Relaxed structures: IrCo2

Films of IrCo2 with (100) faces were cut to different thicknesses. Each has the bulk's composition, and bare surfaces. Indices refer to the conventional cell of the ordered crystal (Immm). On the cubic axes of the simpler crystal in which Co and Ir aren't told apart, (100) is of the type {110}. The in-plane lattice was held at the bulk's, and all atoms relaxed.

The (100) surface of IrCo2 (Immm), 3.9 Å film, relaxed in PBEsol (Quantum ESPRESSO) (doubtful):
9
Lattice="7.4977 0 0 0 3.5326 0 0 0 15.573" pbc="T T F"
Ir 3.749 1.766 6.564
Co 1.288 1.766 6.657
Co 6.21 1.766 6.657
Ir 0 0 7.787
Co 2.475 0 7.787
Co 5.023 0 7.787
Co 1.288 1.766 8.916
Co 6.21 1.766 8.916
Ir 3.749 1.766 9.009

The (100) surface of IrCo2 (Immm), 5.1 Å film, relaxed in PBEsol (Quantum ESPRESSO) (doubtful):
12
Lattice="7.4977 0 0 0 3.5326 0 0 0 16.8595" pbc="T T F"
Co 1.302 1.766 6.654
Ir 3.749 1.766 6.682
Co 6.195 1.766 6.654
Ir 0 0 7.612
Co 2.469 0 7.781
Co 5.028 0 7.781
Co 1.28 1.766 9.078
Co 6.218 1.766 9.078
Ir 3.749 1.766 9.248
Ir 0 0 10.177
Co 2.446 0 10.206
Co 5.051 0 10.206

The (100) surface of IrCo2 (Immm), 6.4 Å film, relaxed in PBEsol (Quantum ESPRESSO) (doubtful):
15
Lattice="7.4977 0 0 0 3.5326 0 0 0 18.146" pbc="T T F"
Ir 3.749 1.766 6.578
Co 1.274 1.766 6.689
Co 6.224 1.766 6.689
Ir 0 0 7.718
Co 2.485 0 7.772
Co 5.012 0 7.772
Co 1.265 1.766 9.073
Ir 3.749 1.766 9.073
Co 6.233 1.766 9.073
Ir 0 0 10.428
Co 2.485 0 10.374
Co 5.012 0 10.374
Co 1.274 1.766 11.457
Co 6.224 1.766 11.457
Ir 3.749 1.766 11.568
